Relaxed structures: Hf4SSe7

One point defect at a time was put into Hf4SSe7: Se vacancy (site 2 of 7); Se vacancy (site 4 of 7); Se vacancy (site 6 of 7). The perfect cell has 36 atoms. Its lattice was held, and the atoms relaxed.

Hf4SSe7 (P3m1), relaxed in r2SCAN+D3(BJ) (VASP):
{"group": "P3m1", "cell": {"a": 3.73, "c": 24.625}, "sites": [["Hf", "1a", 0, 0, 0.0006], ["Hf", "1a", 0, 0, 0.2526], ["Hf", "1a", 0, 0, 0.4952], ["Hf", "1a", 0, 0, 0.7486], ["S", "1c", "2/3", "1/3", 0.44], ["Se", "1b", "1/3", "2/3", 0.0639], ["Se", "1b", "1/3", "2/3", 0.3159], ["Se", "1b", "1/3", "2/3", 0.5595], ["Se", "1b", "1/3", "2/3", 0.8119], ["Se", "1c", "2/3", "1/3", 0.1893], ["Se", "1c", "2/3", "1/3", 0.6852], ["Se", "1c", "2/3", "1/3", 0.9373]]}

Hf4SSe7 (P3m1), relaxed in vdW-DF2 (VASP):
{"group": "P3m1", "cell": {"a": 3.867, "c": 25.61}, "sites": [["Hf", "1a", 0, 0, 0.2518], ["Hf", "1a", 0, 0, 0.5055], ["Hf", "1a", 0, 0, 0.7468], ["Hf", "1a", 0, 0, 0.9993], ["S", "1c", "2/3", "1/3", 0.5584], ["Se", "1b", "1/3", "2/3", 0.1899], ["Se", "1b", "1/3", "2/3", 0.4425], ["Se", "1b", "1/3", "2/3", 0.6849], ["Se", "1b", "1/3", "2/3", 0.9373], ["Se", "1c", "2/3", "1/3", 0.0612], ["Se", "1c", "2/3", "1/3", 0.3137], ["Se", "1c", "2/3", "1/3", 0.8087]]}

A neutral Se vacancy (site 2 of 7) in Hf4SSe7 (P3m1), 36-atom cell, relaxed in r2SCAN+D3(BJ) (VASP):
{"group": "P31m", "cell": {"a": 6.461, "c": 24.625}, "sites": [["Hf", "3c", 0, 0.615, 0.9957], ["Hf", "3c", 0, 0.6663, 0.7476], ["Hf", "3c", 0, 0.6665, 0.2516], ["Hf", "3c", 0, 0.6667, 0.5049], ["S", "1a", 0, 0, 0.5601], ["S", "2b", "1/3", "2/3", 0.5601], ["Se", "1a", 0, 0, 0.3147], ["Se", "1a", 0, 0, 0.8108], ["Se", "2b", "1/3", "2/3", 0.0648], ["Se", "2b", "1/3", "2/3", 0.3148], ["Se", "2b", "1/3", "2/3", 0.8114], ["Se", "3c", 0, 0.3016, 0.9366], ["Se", "3c", 0, 0.3329, 0.1879], ["Se", "3c", 0, 0.3333, 0.6844], ["Se", "3c", 0, 0.3333, 0.4406]]}

A neutral Se vacancy (site 2 of 7) in Hf4SSe7 (P3m1), 36-atom cell, relaxed in rev-vdW-DF2 (VASP):
{"group": "P31m", "cell": {"a": 6.448, "c": 24.487}, "sites": [["Hf", "3c", 0, 0.617, 0.9958], ["Hf", "3c", 0, 0.6661, 0.7472], ["Hf", "3c", 0, 0.6664, 0.2522], ["Hf", "3c", 0, 0.6667, 0.5051], ["S", "1a", 0, 0, 0.5614], ["S", "2b", "1/3", "2/3", 0.5614], ["Se", "1a", 0, 0, 0.3167], ["Se", "1a", 0, 0, 0.8119], ["Se", "2b", "1/3", "2/3", 0.0661], ["Se", "2b", "1/3", "2/3", 0.3168], ["Se", "2b", "1/3", "2/3", 0.8126], ["Se", "3c", 0, 0.3036, 0.9347], ["Se", "3c", 0, 0.3328, 0.1871], ["Se", "3c", 0, 0.3332, 0.6826], ["Se", "3c", 0, 0.3333, 0.4393]]}

A neutral Se vacancy (site 2 of 7) in Hf4SSe7 (P3m1), 36-atom cell, relaxed in vdW-DF2 (VASP):
{"group": "P31m", "cell": {"a": 6.698, "c": 25.61}, "sites": [["Hf", "3c", 0, 0.6125, 0.9959], ["Hf", "3c", 0, 0.6663, 0.7472], ["Hf", "3c", 0, 0.6666, 0.2515], ["Hf", "3c", 0, 0.6667, 0.5052], ["S", "1a", 0, 0, 0.5582], ["S", "2b", "1/3", "2/3", 0.5582], ["Se", "1a", 0, 0, 0.3133], ["Se", "1a", 0, 0, 0.8091], ["Se", "2b", "1/3", "2/3", 0.0638], ["Se", "2b", "1/3", "2/3", 0.3132], ["Se", "2b", "1/3", "2/3", 0.8096], ["Se", "3c", 0, 0.3012, 0.9384], ["Se", "3c", 0, 0.3326, 0.1893], ["Se", "3c", 0, 0.3333, 0.4421], ["Se", "3c", 0, 0.3333, 0.6855]]}

A neutral Se vacancy (site 4 of 7) in Hf4SSe7 (P3m1), 36-atom cell, spin-polarized, relaxed in r2SCAN+D3(BJ) (VASP):
{"group": "P31m", "cell": {"a": 6.461, "c": 24.625}, "sites": [["Hf", "3c", 0, 0.6134, 0.2474], ["Hf", "3c", 0, 0.6662, 0.9993], ["Hf", "3c", 0, 0.6666, 0.5051], ["Hf", "3c", 0, 0.6667, 0.7476], ["S", "1a", 0, 0, 0.5601], ["S", "2b", "1/3", "2/3", 0.5601], ["Se", "1a", 0, 0, 0.0627], ["Se", "1a", 0, 0, 0.811], ["Se", "2b", "1/3", "2/3", 0.0632], ["Se", "2b", "1/3", "2/3", 0.3172], ["Se", "2b", "1/3", "2/3", 0.811], ["Se", "3c", 0, 0.3008, 0.1887], ["Se", "3c", 0, 0.3327, 0.4405], ["Se", "3c", 0, 0.3332, 0.9362], ["Se", "3c", 0, 0.3333, 0.6842]]}

A neutral Se vacancy (site 4 of 7) in Hf4SSe7 (P3m1), 36-atom cell, spin-polarized, relaxed in rev-vdW-DF2 (VASP) (doubtful):
{"group": "P31m", "cell": {"a": 6.448, "c": 24.487}, "sites": [["Hf", "3c", 0, 0.6172, 0.2478], ["Hf", "3c", 0, 0.6661, 0.9994], ["Hf", "3c", 0, 0.6665, 0.5054], ["Hf", "3c", 0, 0.6667, 0.7477], ["S", "1a", 0, 0, 0.5614], ["S", "2b", "1/3", "2/3", 0.5614], ["Se", "1a", 0, 0, 0.0641], ["Se", "1a", 0, 0, 0.8125], ["Se", "2b", "1/3", "2/3", 0.0647], ["Se", "2b", "1/3", "2/3", 0.3182], ["Se", "2b", "1/3", "2/3", 0.8125], ["Se", "3c", 0, 0.3037, 0.1868], ["Se", "3c", 0, 0.3328, 0.4393], ["Se", "3c", 0, 0.3332, 0.9348], ["Se", "3c", 0, 0.3333, 0.6829]]}
